Crystal record: Co3Sb (Pm-3m)

Co3Sb was built from Ni3Sn (Pm-3m) by replacing Sn by Sb, then replacing Ni by Co.

Method
VASP relaxed the cell in r2SCAN, with PBE PAW potentials (Co, Sb), a 500 eV cutoff, Gaussian smearing of 0.1 eV. That geometry also served for RPA@r2SCAN (VASP). A copy was also relaxed with PBEsol (VASP).

Computing times, on virtual CPUs of a shared Intel Xeon server
Method | k-points | One run
r2SCAN (VASP) | 10×10×10 | not given
r2SCAN (GPAW) | 10×10×10 | 2.7 min on 2 CPUs
PBEsol (VASP) | 10×10×10 | not given
MS-PBEl (VASP) | 10×10×10 | not given
revTPSS (VASP) | 10×10×10 | not given
HSE06 (VASP) | 8×8×8 | not given
RPA@r2SCAN (VASP) | n/a | not given
PBEsol+DMFT (w2dynamics) | 18×18×18 | not given
One run is the wall time to compute the 4-atom cell from scratch, at fixed geometry with those k-points, plus any analysis of its bands, orbitals and charges, which differs between methods. HSE06 (VASP) takes its exact exchange from every second k-point along each axis. The RPA's time for a cell covers about twenty starts of its program, on the primitive cell and several k-meshes, which count as one run. DMFT's k-points and times are for primitive cells, which can have fewer atoms, and one run covers its bands and all the iterations of its loop.

The properties listed below are for a state with no moment on Co. The RPA's numerical error is about 5 meV per atom in a crystal with a clear gap and 15 in one without, or at times three times that, so it doesn't resolve smaller differences. Its formation energies count from magnetic elements whose own energies can be 0.1 to 0.2 eV per atom off. The density of states is a broadened average over interpolated bands, and can be 20% or more from the value at the Fermi level itself.

Structure
The crystal is cubic (Pm-3m). Its primitive cell in fractional coordinates:
a, b, c = 3.651, 3.651, 3.651 Å; α, β, γ = 90°, 90°, 90°
Co 0 0.5 0.5
Co 0.5 0 0.5
Co 0.5 0.5 0
Sb 0 0 0

Stability
At 0 K, PBEsol finds no imaginary vibration at the zone centre. In r2SCAN it is unstable against its elements.

Properties
Property | r2SCAN | PBEsol | RPA@r2SCAN
Formation energy (eV/atom) | 0.258 | 0.029 | 0.122
Volume per atom (Å³) | 12.17 | 12.06 | n/a
Bulk modulus (GPa) | 221 | 225 | n/a
Density of states at E_F (states/eV per atom) | 0.65 | 1.30 | n/a
Shear modulus (GPa) | 133 | 122 | n/a
Debye temperature from elasticity (K) | 518 | 498 | n/a

It has no band gap in r2SCAN, and the states at the Fermi level are mainly Co d. The hybrid HSE06 in the program VASP disagrees on the formation energy, giving 0.443 eV/atom. The machine-learned potential PET-OMat-S disagrees on the shear modulus, giving 81 GPa. Dynamical mean-field theory (PBEsol+DMFT in w2dynamics; U = 7.3 eV and J = 0.88 eV on Co d; a static U of 2 eV on Sb p) describes the paramagnet at 600 K. Such results depend on U and J, and some true Mott insulators stay metals. The paramagnet is a Fermi liquid. It has a mass enhancement of 1.9 and no large unscreened d moment.